Relaxed structures from a DFT study of interstitial B in ZrO2 (Pca21)

They can include metastable forms and reference structures, such as a clean host or a free molecule. Learned potentials proposed many of the starting structures, and made any amorphous part.

A periodic cell (BO64Zr32, charge +1), relaxed in r2SCAN:
97
Lattice="10.5722 0 0 5.2861 -10.1442 0 5.2861 0 -10.1948" pbc="T T T"
Zr 18.637 -6.316 -10.175
Zr 13.268 -6.157 -10.184
Zr 10.683 -3.895 -10.188
Zr 13.456 -1.264 -10.188
Zr 16.008 -4.006 -10.138
B 15.372 -7.152 -9.407
O 14.657 -10.002 -8.956
O 19.957 -9.944 -8.925
O 11.936 -5.271 -8.883
O 17.346 -5.183 -8.862
O 9.353 -4.913 -8.892
O 6.724 -0.197 -8.925
O 12.009 -0.202 -8.935
O 14.454 -4.613 -8.824
O 16.424 -7.859 -8.662
O 14.058 -7.358 -8.579
O 11.332 -7.927 -8.398
O 8.616 -7.291 -8.36
O 11.241 -2.872 -8.372
O 8.629 -2.186 -8.388
O 5.971 -2.891 -8.324
O 13.869 -2.076 -8.255
Zr 13.044 -9.003 -7.668
Zr 18.362 -8.993 -7.653
Zr 10.399 -6.263 -7.623
Zr 15.655 -6.005 -7.595
Zr 7.798 -3.854 -7.609
Zr 12.974 -3.822 -7.611
Zr 5.127 -1.196 -7.636
Zr 10.394 -1.186 -7.635
O 14.423 -9.952 -6.382
O 9.132 -9.919 -6.386
O 6.51 -0.162 -6.389
O 11.771 -0.152 -6.387
O 6.528 -5.195 -6.312
O 11.774 -5.241 -6.346
O 9.143 -4.892 -6.337
O 14.408 -4.81 -6.3
O 12.493 -7.92 -5.884
O 17.751 -7.915 -5.913
O 15.108 -7.257 -5.901
O 9.849 -7.261 -5.799
O 7.211 -2.85 -5.79
O 12.466 -2.85 -5.774
O 9.843 -2.202 -5.838
O 4.596 -2.135 -5.752
Zr 10.742 -8.954 -5.108
Zr 16 -8.923 -5.121
Zr 8.074 -6.256 -5.086
Zr 13.381 -6.26 -5.091
Zr 10.718 -3.884 -5.074
Zr 8.096 -1.178 -5.093
Zr 13.364 -1.164 -5.11
Zr 5.449 -3.854 -5.044
O 9.34 -9.956 -3.851
O 6.705 -0.19 -3.85
O 14.659 -9.977 -3.83
O 6.73 -5.264 -3.781
O 11.987 -5.291 -3.79
O 9.361 -4.899 -3.794
O 14.647 -4.903 -3.78
O 11.992 -0.191 -3.826
O 11.298 -7.987 -3.264
O 6.017 -7.937 -3.327
O 8.668 -7.282 -3.254
O 13.948 -7.306 -3.316
O 3.342 -2.221 -3.282
O 8.645 -2.201 -3.262
O 6.017 -2.913 -3.229
O 11.273 -2.917 -3.243
Zr 7.76 -8.963 -2.559
Zr 13.1 -9.001 -2.57
Zr 10.436 -6.278 -2.583
Zr 5.096 -1.223 -2.63
Zr 5.118 -6.268 -2.54
Zr 7.787 -3.891 -2.519
Zr 13.045 -3.909 -2.524
Zr 10.428 -1.204 -2.543
O 9.181 -10.015 -1.325
O 14.482 -9.998 -1.276
O 6.461 -5.248 -1.258
O 9.158 -4.992 -1.253
O 6.605 -0.38 -1.348
O 1.248 -0.195 -1.272
O 11.777 -5.365 -1.232
O 3.823 -4.924 -1.239
O 12.526 -8.069 -0.757
O 7.216 -7.908 -0.77
O 4.553 -7.289 -0.733
O 1.916 -2.932 -0.711
O 9.875 -2.259 -0.708
O 4.576 -2.203 -0.749
O 9.897 -7.451 -0.612
O 7.26 -2.972 -0.641
Zr 10.831 -9.281 -0.127
Zr 5.467 -8.964 -0.012
Zr 2.789 -1.231 -0.024

A periodic cell (BO128Zr64, charge +3), relaxed in r2SCAN:
193
Lattice="0 10.1442 10.1948 0 10.1442 -10.1948 -10.5722 10.1442 0" pbc="T T T"
O -1.207 10.371 -8.918
O -3.883 15.015 -8.916
O -6.516 15.406 -8.922
O -9.179 20.137 -8.908
O -1.94 13.011 -8.363
O -7.248 18.128 -8.341
Zr -0.199 8.935 -7.655
Zr -8.099 16.388 -7.65
Zr -2.832 11.297 -7.642
Zr -5.468 14.024 -7.643
O -1.422 10.33 -6.366
O -4.103 15.026 -6.356
O -6.738 15.381 -6.386
O -9.35 20.044 -6.355
O -1.524 15.415 -6.313
O -6.698 20.392 -6.298
O -3.384 17.435 -5.853
O -0.724 7.943 -5.834
O -3.373 12.319 -5.828
O -6.011 13.021 -5.787
O -0.775 13.019 -5.778
O -8.64 17.366 -5.788
O -6.013 18.064 -5.822
O -8.637 22.429 -5.814
Zr -2.489 8.954 -5.095
Zr -5.135 11.312 -5.109
Zr -7.785 14.029 -5.104
Zr -10.434 16.381 -5.111
Zr -5.137 16.396 -5.103
Zr -10.413 21.465 -5.08
Zr -2.552 13.991 -5.026
Zr -7.773 19.03 -5.031
O -6.519 15.401 -3.863
O -1.221 5.257 -3.81
O -3.879 9.951 -3.815
O -1.232 10.342 -3.816
O -6.523 10.351 -3.804
O -9.172 15.021 -3.82
O -3.869 15.052 -3.804
O -1.22 15.388 -3.8
O -9.161 20.101 -3.815
O -3.851 20.103 -3.814
O -6.494 20.463 -3.794
O -9.143 25.169 -3.816
O -1.934 7.959 -3.272
O -4.567 12.348 -3.303
O -9.866 17.421 -3.281
O -4.573 17.411 -3.267
O -1.919 18.093 -3.285
O -9.869 22.48 -3.282
O -7.208 23.152 -3.292
O -1.959 13.03 -3.225
O -7.245 13.086 -3.172
O -7.21 18.103 -3.236
Zr -0.166 3.877 -2.553
Zr -2.805 6.258 -2.555
Zr -0.168 8.982 -2.566
Zr -5.397 14.058 -2.615
Zr -8.125 16.421 -2.599
Zr -5.46 8.958 -2.548
Zr -8.091 11.332 -2.544
Zr -2.816 11.31 -2.539
Zr -0.16 14.028 -2.532
Zr -2.791 16.413 -2.537
Zr -5.42 19.11 -2.53
Zr -8.087 21.465 -2.544
O -6.624 15.5 -1.378
O -1.413 5.254 -1.267
O -4.071 9.944 -1.265
O -1.429 10.315 -1.269
O -9.319 15.044 -1.265
O -4.051 15.021 -1.266
O -1.417 15.409 -1.257
O -9.354 20.087 -1.268
O -4.049 20.112 -1.266
O -6.708 20.48 -1.26
O -9.35 25.175 -1.27
O -6.711 10.346 -1.241
O -0.7 2.885 -0.694
O -3.351 7.252 -0.717
O -0.715 7.943 -0.735
O -6.005 7.958 -0.712
O -3.366 12.312 -0.707
O -8.649 12.361 -0.679
O -5.967 13.043 -0.745
O -0.714 13.019 -0.709
O -8.641 17.379 -0.708
O -3.348 17.416 -0.718
O -5.979 18.122 -0.686
O -0.707 18.11 -0.725
O -8.644 22.47 -0.726
O -3.35 22.479 -0.722
O -5.995 23.169 -0.729
O -8.641 27.555 -0.726
Zr -7.627 14.105 -0.298
Zr -10.433 11.294 -0.069
Zr -2.5 3.891 -0.015
Zr -5.136 6.236 -0.023
Zr -7.766 8.943 0.004
Zr -2.5 8.963 0.001
Zr -5.114 11.305 -0.001
Zr -2.482 14.027 -0.006
Zr -10.454 16.445 -0.045
Zr -5.099 16.419 -0.002
Zr -7.765 19.106 -0.013
Zr -2.475 19.117 -0.013
Zr -10.415 21.46 0.006
Zr -5.133 21.476 0.008
Zr -7.774 24.169 0
Zr -10.415 26.538 -0.001
O -6.55 15.321 1.205
O -1.264 5.296 1.289
O -3.873 9.965 1.281
O -6.509 10.343 1.329
O -1.222 10.313 1.28
O -9.127 14.656 1.343
O -3.862 15.032 1.286
O -1.225 15.402 1.286
O -9.161 20.054 1.287
O -3.865 20.083 1.28
O -6.516 20.461 1.284
O -9.157 25.166 1.278
O -4.597 7.258 1.805
O -1.932 7.949 1.816
O -4.666 12.349 1.823
O -7.474 13.012 1.837
O -1.963 13.02 1.831
B -8.781 13.384 1.758
O -9.862 17.264 1.817
O -4.599 17.378 1.844
O -7.231 18.079 1.833
O -1.953 18.111 1.818
O -9.873 22.454 1.834
O -4.584 22.462 1.837
O -7.229 23.158 1.826
O -9.871 27.552 1.827
O -9.769 12.461 1.951
Zr -2.869 6.287 2.537
Zr -0.168 8.932 2.541
Zr -0.172 14.018 2.542
Zr -5.449 19.099 2.545
Zr -8.101 21.457 2.547
Zr -5.433 8.931 2.568
Zr -2.814 11.329 2.556
Zr -5.409 14.073 2.565
Zr -8.072 16.445 2.604
Zr -2.801 16.401 2.551
Zr -0.441 3.997 2.691
Zr -8.047 11.066 2.675
O -4.081 9.967 3.835
O -1.427 10.31 3.809
O -9.41 15.013 3.823
O -4.087 15.026 3.826
O -6.731 15.364 3.807
O -1.441 15.389 3.833
O -9.362 20.077 3.83
O -4.069 20.084 3.825
O -6.712 20.463 3.831
O -9.371 25.157 3.824
O -6.033 12.978 4.3
O -0.71 7.931 4.359
O -3.363 12.338 4.368
O -0.715 13.014 4.378
O -8.631 17.393 4.369
O -3.356 17.397 4.382
O -6.013 18.082 4.365
O -8.634 22.454 4.394
Zr -2.484 8.96 5.091
Zr -5.121 11.33 5.117
Zr -7.782 14.002 5.113
Zr -2.478 14.023 5.106
Zr -10.42 16.402 5.136
Zr -5.129 16.411 5.112
Zr -7.77 19.117 5.104
Zr -10.41 21.463 5.092
O -1.218 10.328 6.369
O -3.86 15.031 6.373
O -6.507 15.387 6.362
O -9.149 20.097 6.382
O -4.563 12.342 6.91
O -1.924 13.031 6.934
O -9.853 17.404 6.915
O -4.582 17.403 6.93
O -7.217 18.097 6.92
O -9.864 22.465 6.943
Zr -0.157 8.956 7.63
Zr -2.804 11.332 7.638
Zr -5.445 14.033 7.642
Zr -8.083 16.392 7.644
O -1.399 10.348 8.916
O -4.058 15.021 8.919
O -6.706 15.399 8.916
O -9.346 20.108 8.922

A periodic cell (BO128Zr64, charge +1), relaxed in r2SCAN:
193
Lattice="0 10.1442 10.1948 0 10.1442 -10.1948 -10.5722 10.1442 0" pbc="T T T"
O -3.847 14.989 -8.914
O -6.501 15.412 -8.915
O -1.152 10.557 -8.84
B -0.525 11.913 -8.523
O -1.726 12.838 -8.295
O -7.236 18.114 -8.348
Zr -0.127 8.967 -7.638
Zr -2.935 11.241 -7.573
Zr -5.455 14.045 -7.649
Zr -8.086 16.401 -7.649
O -10.193 22.172 -7.412
O -1.449 10.32 -6.35
O -4.062 15.027 -6.363
O -6.704 15.402 -6.372
O -9.295 19.989 -6.351
O -0.702 7.951 -5.839
O -3.354 12.326 -5.788
O -5.993 13.031 -5.825
O -8.615 17.362 -5.793
O -3.349 17.399 -5.831
O -5.991 18.096 -5.817
O -8.512 22.395 -5.631
O -0.686 13.206 -5.537
Zr -10.391 21.52 -5.157
Zr -2.474 8.961 -5.08
Zr -5.151 11.343 -5.071
Zr -7.769 14.037 -5.109
Zr -10.406 16.404 -5.114
Zr -5.132 16.4 -5.096
Zr -7.77 19.084 -5.083
Zr -2.505 14.04 -5.046
O -1.236 5.282 -3.844
O -3.868 9.962 -3.818
O -6.509 10.313 -3.823
O -1.219 10.368 -3.83
O -9.158 15.016 -3.821
O -3.894 15.035 -3.8
O -6.52 15.407 -3.815
O -1.25 15.447 -3.809
O -9.166 20.103 -3.825
O -3.861 20.109 -3.822
O -6.506 20.472 -3.823
O -9.142 25.183 -3.796
O -1.929 7.975 -3.273
O -7.217 13.014 -3.294
O -9.871 17.407 -3.273
O -4.581 17.416 -3.279
O -1.943 18.097 -3.275
O -4.604 12.328 -3.248
O -2.003 13.083 -3.173
O -7.233 18.101 -3.242
O -9.881 22.469 -3.221
O -7.208 23.195 -3.213
Zr -0.182 3.908 -2.61
Zr -2.808 6.273 -2.576
Zr -0.154 8.99 -2.572
Zr -8.059 11.292 -2.613
Zr -0.174 14.031 -2.56
Zr -2.814 16.393 -2.558
Zr -5.454 19.109 -2.55
Zr -8.107 21.476 -2.569
Zr -5.442 8.954 -2.545
Zr -2.805 11.328 -2.543
Zr -5.469 14.037 -2.536
Zr -8.111 16.398 -2.547
O -1.432 5.29 -1.287
O -4.057 9.951 -1.271
O -1.417 10.336 -1.276
O -6.69 10.352 -1.273
O -9.382 15.02 -1.258
O -4.083 15.04 -1.265
O -6.734 15.4 -1.264
O -1.431 15.421 -1.264
O -9.348 20.098 -1.276
O -4.08 20.109 -1.275
O -6.713 20.484 -1.274
O -9.354 25.16 -1.267
O -0.81 2.897 -0.884
O -8.64 12.34 -0.789
O -3.357 7.262 -0.73
O -5.999 7.956 -0.723
O -0.705 7.957 -0.722
O -3.36 12.328 -0.696
O -6.014 13.041 -0.686
O -0.702 13.043 -0.698
O -8.648 17.389 -0.7
O -3.368 17.415 -0.731
O -5.997 18.098 -0.715
O -0.706 18.109 -0.718
O -8.624 22.464 -0.702
O -3.35 22.48 -0.716
O -5.976 23.183 -0.699
O -8.614 27.513 -0.683
Zr -10.409 11.35 -0.379
Zr -2.489 3.92 -0.064
Zr -5.127 6.26 -0.011
Zr -7.778 8.98 0
Zr -2.475 8.964 -0.013
Zr -5.128 11.323 -0.006
Zr -7.798 14.024 -0.005
Zr -2.484 14.037 -0.006
Zr -10.427 16.405 0.001
Zr -5.151 16.384 0.004
Zr -7.774 19.111 -0.021
Zr -2.51 19.06 -0.037
Zr -10.409 21.479 -0.006
Zr -5.13 21.47 -0.012
Zr -7.769 24.17 -0.001
Zr -10.401 26.54 -0.012
O -9.17 10.071 1.232
O -1.246 5.189 1.275
O -3.863 9.95 1.278
O -6.504 10.323 1.283
O -1.22 10.327 1.273
O -9.183 14.979 1.329
O -3.866 15.038 1.277
O -6.528 15.378 1.281
O -1.225 15.431 1.279
O -9.152 20.086 1.272
O -3.874 20.075 1.272
O -6.51 20.478 1.277
O -9.149 25.178 1.28
O -4.586 7.244 1.818
O -1.932 7.936 1.814
O -4.622 12.326 1.842
O -1.95 13.038 1.831
O -4.579 17.404 1.816
O -7.232 18.09 1.819
O -1.929 18.184 1.808
O -9.867 22.475 1.832
O -4.538 22.49 1.833
O -7.213 23.172 1.834
O -9.862 27.572 1.831
O -7.363 13.008 1.863
O -9.884 17.365 1.851
Zr -2.828 6.261 2.535
Zr -5.447 8.955 2.541
Zr -0.164 8.959 2.54
Zr -2.812 11.33 2.537
Zr -0.167 14.04 2.535
Zr -2.801 16.424 2.533
Zr -5.479 19.086 2.536
Zr -8.101 21.47 2.543
Zr -8.082 11.27 2.611
Zr -5.463 14.027 2.556
Zr -8.082 16.4 2.555
Zr -0.136 4.033 2.687
O -1.404 5.287 3.811
O -4.069 9.951 3.825
O -6.693 10.32 3.825
O -1.433 10.329 3.812
O -4.07 15.039 3.801
O -6.705 15.403 3.834
O -1.428 15.413 3.809
O -9.366 20.106 3.804
O -4.109 20.093 3.843
O -6.725 20.473 3.828
O -9.356 25.166 3.819
O -9.31 15.04 3.886
O -0.702 7.969 4.398
O -3.353 12.328 4.364
O -5.968 13.04 4.384
O -0.705 13.041 4.37
O -8.645 17.411 4.369
O -3.349 17.413 4.362
O -6.005 18.086 4.354
O -8.638 22.473 4.388
Zr -2.491 8.964 5.086
Zr -5.121 11.322 5.091
Zr -7.74 14.027 5.146
Zr -2.492 14.039 5.061
Zr -10.406 16.426 5.14
Zr -5.123 16.396 5.083
Zr -7.772 19.097 5.08
Zr -10.423 21.472 5.077
O -9.158 20.098 6.323
O -1.228 10.337 6.36
O -3.863 15.032 6.362
O -6.491 15.404 6.384
O -4.581 12.329 6.924
O -1.951 13.033 6.863
O -9.857 17.397 6.938
O -4.574 17.41 6.912
O -7.221 18.095 6.918
O -9.882 22.438 6.959
Zr -0.175 8.938 7.6
Zr -2.815 11.347 7.622
Zr -5.437 14.031 7.649
Zr -8.072 16.399 7.67
O -9.25 19.965 8.83
O -1.463 10.276 8.888
O -4.042 15.025 8.922
O -6.691 15.4 8.93

A periodic cell (BO128Zr64, charge -1), relaxed in r2SCAN:
193
Lattice="0 10.1442 10.1948 0 10.1442 -10.1948 -10.5722 10.1442 0" pbc="T T T"
O -1.272 10.345 -8.923
O -3.865 15.038 -8.94
O -6.505 15.399 -8.93
O -9.339 19.834 -8.843
O -7.235 18.06 -8.35
O -1.937 13.036 -8.348
Zr -2.811 11.316 -7.66
Zr -5.448 14.036 -7.674
Zr -0.219 8.923 -7.615
Zr -8.116 16.393 -7.649
O -1.436 10.32 -6.365
O -4.065 15.023 -6.385
O -6.705 15.406 -6.38
O -9.341 20.113 -6.378
O -5.991 13.023 -5.853
O -3.373 17.412 -5.86
O -0.717 7.948 -5.757
O -3.359 12.327 -5.815
O -0.71 13.018 -5.834
O -8.638 17.4 -5.804
O -6.001 18.105 -5.797
O -8.643 22.482 -5.806
Zr -2.489 8.967 -5.084
Zr -5.129 11.343 -5.093
Zr -7.764 14.036 -5.122
Zr -2.476 14.021 -5.11
Zr -10.394 16.388 -5.086
Zr -5.129 16.392 -5.108
Zr -7.78 19.137 -5.125
Zr -10.384 21.464 -5.119
O -1.2 5.242 -3.801
O -3.867 9.96 -3.811
O -6.513 10.318 -3.761
O -1.223 10.334 -3.814
O -9.131 15.016 -3.813
O -3.861 15.038 -3.84
O -6.511 15.412 -3.831
O -1.219 15.397 -3.832
O -9.153 20.095 -3.822
O -3.873 20.097 -3.824
O -6.515 20.483 -3.819
O -9.145 25.171 -3.829
O -1.961 7.953 -3.253
O -4.577 12.354 -3.279
O -7.188 13.004 -3.342
O -1.945 13.033 -3.267
O -9.879 17.396 -3.256
O -4.585 17.403 -3.283
O -7.237 18.108 -3.26
O -1.955 18.092 -3.309
O -9.875 22.472 -3.267
O -7.243 23.187 -3.249
Zr -8.166 11.321 -2.777
Zr -5.423 8.899 -2.561
Zr -0.176 8.953 -2.553
Zr -0.156 14.034 -2.561
Zr -5.444 14.066 -2.557
Zr -2.8 16.397 -2.56
Zr -5.467 19.097 -2.56
Zr -8.105 21.477 -2.554
Zr -0.143 3.868 -2.512
Zr -2.788 6.235 -2.539
Zr -2.83 11.342 -2.538
Zr -8.09 16.387 -2.532
O -1.441 5.238 -1.259
O -4.182 10.017 -1.267
O -1.466 10.321 -1.27
O -9.37 15.051 -1.27
O -4.025 15.059 -1.3
O -6.693 15.438 -1.269
O -1.407 15.414 -1.283
O -9.38 20.109 -1.279
O -4.084 20.105 -1.276
O -6.726 20.481 -1.269
O -9.352 25.171 -1.276
O -6.924 10.736 -1.067
O -8.673 12.425 -0.996
O -3.402 7.302 -0.761
O -6.049 8.043 -0.755
O -0.7 2.842 -0.717
O -0.733 7.944 -0.725
O -3.334 12.335 -0.694
O -0.706 13.032 -0.729
O -5.83 13.214 -0.69
O -8.644 17.422 -0.716
O -3.36 17.42 -0.739
O -5.992 18.114 -0.709
O -0.728 18.091 -0.737
O -8.641 22.474 -0.715
O -3.357 22.468 -0.724
O -5.996 23.179 -0.726
O -8.671 27.561 -0.712
B -7.83 11.577 -0.128
Zr -2.469 3.854 0.002
Zr -5.156 6.285 -0.023
Zr -2.51 8.976 -0.002
Zr -10.33 11.235 0.025
Zr -2.477 14.054 -0.019
Zr -10.4 16.391 -0.013
Zr -5.123 16.398 -0.024
Zr -7.773 19.107 -0.003
Zr -2.492 19.119 -0.017
Zr -10.421 21.475 -0.007
Zr -5.136 21.471 -0.012
Zr -7.769 24.179 -0.013
Zr -10.407 26.557 0.001
Zr -7.846 9.03 0.063
Zr -5.152 11.426 0.069
Zr -7.67 13.959 0.134
O -1.211 5.253 1.278
O -3.839 9.992 1.284
O -6.443 10.208 1.329
O -1.213 10.327 1.268
O -9.154 15.024 1.281
O -3.864 15.031 1.275
O -6.489 15.443 1.295
O -1.238 15.394 1.268
O -9.149 20.106 1.255
O -3.886 20.091 1.276
O -6.507 20.482 1.285
O -9.152 25.141 1.27
O -4.577 7.259 1.789
O -1.949 7.945 1.802
O -9.836 12.325 1.773
O -1.949 13.028 1.812
O -9.859 17.4 1.815
O -4.585 17.401 1.831
O -7.234 18.115 1.849
O -1.96 18.09 1.813
O -9.876 22.468 1.837
O -4.57 22.483 1.807
O -7.224 23.17 1.818
O -4.632 12.34 1.899
O -9.933 27.442 1.9
O -7.26 13.233 2.163
Zr -8.056 11.331 2.395
Zr -0.15 3.882 2.537
Zr -2.802 6.237 2.525
Zr -0.166 8.943 2.514
Zr -2.803 11.339 2.547
Zr -0.168 14.043 2.53
Zr -8.089 16.382 2.532
Zr -2.804 16.399 2.544
Zr -5.444 19.102 2.544
Zr -8.089 21.468 2.535
Zr -5.425 8.923 2.586
Zr -5.428 14.087 2.613
O -1.425 5.252 3.816
O -4.058 9.958 3.832
O -1.434 10.318 3.799
O -6.695 10.367 3.818
O -9.355 15.035 3.822
O -4.035 15.047 3.849
O -1.416 15.407 3.832
O -9.361 20.089 3.771
O -4.079 20.113 3.831
O -6.717 20.478 3.846
O -9.352 25.142 3.836
O -6.685 15.466 3.857
O -0.726 13.018 4.335
O -0.718 7.949 4.355
O -3.338 12.331 4.389
O -8.645 17.399 4.359
O -3.356 17.419 4.371
O -5.978 18.113 4.393
O -8.629 22.448 4.381
O -5.926 13.101 4.499
Zr -10.446 21.45 5.013
Zr -2.498 8.958 5.075
Zr -5.132 11.332 5.097
Zr -7.765 14.015 5.071
Zr -2.465 14.029 5.108
Zr -10.416 16.393 5.084
Zr -5.126 16.395 5.096
Zr -7.765 19.066 5.057
O -1.235 10.336 6.341
O -9.197 20.06 6.272
O -3.852 15.04 6.382
O -6.5 15.423 6.396
O -9.887 22.479 6.817
O -4.583 12.327 6.945
O -1.938 13.027 6.931
O -9.88 17.394 6.911
O -4.575 17.411 6.913
O -7.237 18.102 6.911
Zr -0.198 8.949 7.613
Zr -2.807 11.321 7.638
Zr -5.455 14.035 7.635
Zr -8.109 16.406 7.65
O -9.361 20.071 8.811
O -1.439 10.298 8.894
O -4.087 15.049 8.922
O -6.717 15.428 8.929

A periodic cell (BO128Zr64, atomic moments summing to 0.7 μB), relaxed in r2SCAN:
193
Lattice="0 10.1442 10.1948 0 10.1442 -10.1948 -10.5722 10.1442 0" pbc="T T T"
O -1.266 10.339 -8.923
O -3.867 15.039 -8.94
O -6.507 15.402 -8.928
O -9.304 19.878 -8.852
O -1.943 13.029 -8.359
O -7.237 18.062 -8.36
Zr -2.82 11.321 -7.651
Zr -5.453 14.036 -7.669
Zr -0.208 8.921 -7.619
Zr -8.115 16.384 -7.647
O -1.438 10.318 -6.369
O -4.072 15.024 -6.382
O -6.71 15.404 -6.373
O -9.348 20.11 -6.377
O -5.997 13.021 -5.85
O -3.377 17.413 -5.856
O -0.719 7.945 -5.772
O -3.367 12.326 -5.813
O -0.725 13.016 -5.836
O -8.644 17.4 -5.811
O -6.007 18.101 -5.802
O -8.658 22.494 -5.849
Zr -2.49 8.962 -5.09
Zr -5.132 11.341 -5.09
Zr -7.766 14.033 -5.117
Zr -2.487 14.023 -5.107
Zr -10.4 16.388 -5.09
Zr -5.134 16.391 -5.103
Zr -7.782 19.133 -5.124
Zr -10.393 21.466 -5.121
O -1.205 5.245 -3.805
O -3.869 9.952 -3.811
O -6.513 10.315 -3.757
O -1.227 10.335 -3.818
O -9.139 15.015 -3.807
O -3.871 15.03 -3.833
O -6.514 15.405 -3.819
O -1.227 15.393 -3.828
O -9.157 20.097 -3.824
O -3.878 20.094 -3.821
O -6.519 20.482 -3.822
O -9.151 25.168 -3.827
O -1.959 7.95 -3.261
O -4.583 12.348 -3.27
O -7.19 13.004 -3.335
O -1.948 13.029 -3.267
O -9.88 17.395 -3.257
O -4.587 17.402 -3.279
O -7.237 18.106 -3.264
O -1.952 18.09 -3.296
O -9.87 22.477 -3.283
O -7.239 23.18 -3.26
Zr -8.17 11.319 -2.793
Zr -5.416 8.887 -2.575
Zr -0.181 8.957 -2.557
Zr -0.16 14.029 -2.559
Zr -2.809 16.392 -2.562
Zr -5.467 19.101 -2.561
Zr -8.105 21.474 -2.554
Zr -0.153 3.874 -2.528
Zr -2.789 6.234 -2.546
Zr -2.825 11.335 -2.547
Zr -5.45 14.049 -2.548
Zr -8.097 16.402 -2.543
O -1.436 5.238 -1.261
O -4.18 10.009 -1.268
O -1.468 10.319 -1.268
O -9.36 15.037 -1.255
O -4.045 15.047 -1.291
O -6.706 15.429 -1.263
O -1.418 15.413 -1.28
O -9.382 20.107 -1.279
O -4.088 20.104 -1.274
O -6.728 20.481 -1.269
O -9.356 25.175 -1.276
O -6.948 10.737 -1.055
O -8.645 12.436 -1.001
O -3.403 7.302 -0.77
O -6.045 8.044 -0.757
O -0.699 2.841 -0.725
O -0.731 7.942 -0.727
O -3.337 12.337 -0.703
O -0.709 13.03 -0.73
O -5.893 13.16 -0.663
O -8.645 17.415 -0.715
O -3.36 17.412 -0.74
O -5.996 18.112 -0.713
O -0.724 18.098 -0.727
O -8.646 22.478 -0.721
O -3.359 22.473 -0.725
O -6 23.18 -0.727
O -8.664 27.559 -0.711
B -7.849 11.569 -0.184
Zr -2.48 3.862 0.002
Zr -5.149 6.28 -0.022
Zr -2.502 8.964 0
Zr -10.407 11.256 0.026
Zr -2.476 14.054 -0.014
Zr -10.41 16.398 -0.005
Zr -5.117 16.41 -0.018
Zr -7.775 19.109 -0.003
Zr -2.504 19.11 -0.013
Zr -10.42 21.475 -0.003
Zr -5.138 21.474 -0.012
Zr -7.772 24.179 -0.013
Zr -10.418 26.548 -0.001
Zr -7.832 8.97 0.069
Zr -5.097 11.397 0.071
Zr -7.704 14.064 0.101
O -1.212 5.247 1.28
O -3.82 9.989 1.287
O -6.423 10.218 1.326
O -1.206 10.324 1.274
O -9.151 15.035 1.294
O -3.869 15.033 1.274
O -1.237 15.397 1.269
O -6.506 15.458 1.288
O -9.147 20.107 1.258
O -3.883 20.098 1.279
O -6.507 20.485 1.286
O -9.156 25.145 1.271
O -4.576 7.262 1.783
O -1.942 7.938 1.799
O -9.864 12.326 1.77
O -1.94 13.028 1.807
O -9.862 17.404 1.817
O -4.585 17.407 1.825
O -1.959 18.091 1.815
O -9.871 22.468 1.839
O -4.576 22.485 1.81
O -7.228 23.173 1.821
O -4.595 12.339 1.882
O -7.237 18.122 1.851
O -9.921 27.458 1.883
O -7.233 13.182 2.044
Zr -8.078 11.316 2.397
Zr -0.16 3.879 2.549
Zr -2.806 6.239 2.531
Zr -0.165 8.946 2.522
Zr -0.17 14.038 2.531
Zr -8.095 16.404 2.549
Zr -2.808 16.397 2.547
Zr -5.447 19.106 2.544
Zr -8.089 21.467 2.539
Zr -5.418 8.926 2.59
Zr -2.788 11.341 2.556
Zr -5.439 14.07 2.586
O -1.433 5.252 3.822
O -4.059 9.96 3.832
O -1.433 10.311 3.809
O -6.706 10.357 3.816
O -9.366 15.039 3.825
O -4.046 15.036 3.84
O -6.699 15.44 3.843
O -1.419 15.404 3.83
O -9.359 20.087 3.778
O -4.084 20.111 3.834
O -6.715 20.477 3.849
O -9.354 25.142 3.836
O -0.728 13.011 4.334
O -0.721 7.945 4.359
O -3.34 12.327 4.391
O -8.65 17.399 4.371
O -3.361 17.414 4.367
O -5.988 18.101 4.386
O -8.63 22.442 4.396
O -5.947 13.082 4.457
Zr -10.451 21.445 5.02
Zr -2.5 8.954 5.086
Zr -5.138 11.332 5.092
Zr -7.775 14.01 5.074
Zr -2.471 14.027 5.104
Zr -10.426 16.392 5.093
Zr -5.128 16.384 5.085
Zr -7.763 19.069 5.063
O -9.202 20.051 6.284
O -1.238 10.335 6.355
O -3.857 15.035 6.377
O -6.504 15.419 6.388
O -9.889 22.479 6.825
O -4.586 12.331 6.937
O -1.937 13.028 6.931
O -9.88 17.392 6.923
O -4.575 17.403 6.902
O -7.233 18.103 6.919
Zr -0.194 8.947 7.625
Zr -2.816 11.325 7.635
Zr -5.457 14.035 7.635
Zr -8.109 16.396 7.64
O -9.372 20.109 8.844
O -1.449 10.304 8.908
O -4.083 15.047 8.921
O -6.718 15.43 8.928
